Relaxed structures: Ga5P2As3

In Ga5P2As3, every P atom was replaced by N or Sb. Each began in the structure of Ga5P2As3, and the atoms and the lattice relaxed within its symmetry.

Ga5P2As3 (I-4m2), relaxed in PBE (SIESTA):
{"group": "I-4m2", "cell": {"a": 4.024, "c": 28.401}, "sites": [["As", "2d", 0, 0.5, 0.75], ["As", "4f", 0, 0.5, 0.5515], ["Ga", "2a", 0, 0, 0], ["Ga", "4e", 0, 0, 0.1986], ["Ga", "4e", 0, 0, 0.397], ["P", "4f", 0, 0.5, 0.1508]]}

Ga5N2As3 (I-4m2), relaxed in LDA (VASP):
{"group": "I-4m2", "cell": {"a": 3.658, "c": 25.539}, "sites": [["As", "2d", 0, 0.5, 0.75], ["As", "4f", 0, 0.5, 0.5582], ["Ga", "2a", 0, 0, 0], ["Ga", "4e", 0, 0, 0.1918], ["Ga", "4e", 0, 0, 0.3831], ["N", "4f", 0, 0.5, 0.1541]]}

Ga5N2As3 (I-4m2), relaxed in PBE (SIESTA):
{"group": "I-4m2", "cell": {"a": 3.767, "c": 26.405}, "sites": [["As", "2c", 0, 0.5, 0.25], ["As", "4f", 0, 0.5, 0.0579], ["Ga", "2b", 0, 0, 0.5], ["Ga", "4e", 0, 0, 0.1163], ["Ga", "4e", 0, 0, 0.3079], ["N", "4f", 0, 0.5, 0.654]]}

Ga5Sb2As3 (I-4m2), relaxed in LDA (VASP):
{"group": "I-4m2", "cell": {"a": 4.105, "c": 28.884}, "sites": [["As", "2d", 0, 0.5, 0.75], ["As", "4f", 0, 0.5, 0.547], ["Ga", "2a", 0, 0, 0], ["Ga", "4e", 0, 0, 0.2028], ["Ga", "4e", 0, 0, 0.4058], ["Sb", "4f", 0, 0.5, 0.1485]]}

Ga5Sb2As3 (I-4m2), relaxed in PBE (SIESTA):
{"group": "I-4m2", "cell": {"a": 4.234, "c": 29.816}, "sites": [["As", "2c", 0, 0.5, 0.25], ["As", "4f", 0, 0.5, 0.0472], ["Ga", "2b", 0, 0, 0.5], ["Ga", "4e", 0, 0, 0.0945], ["Ga", "4e", 0, 0, 0.2974], ["Sb", "4f", 0, 0.5, 0.6486]]}
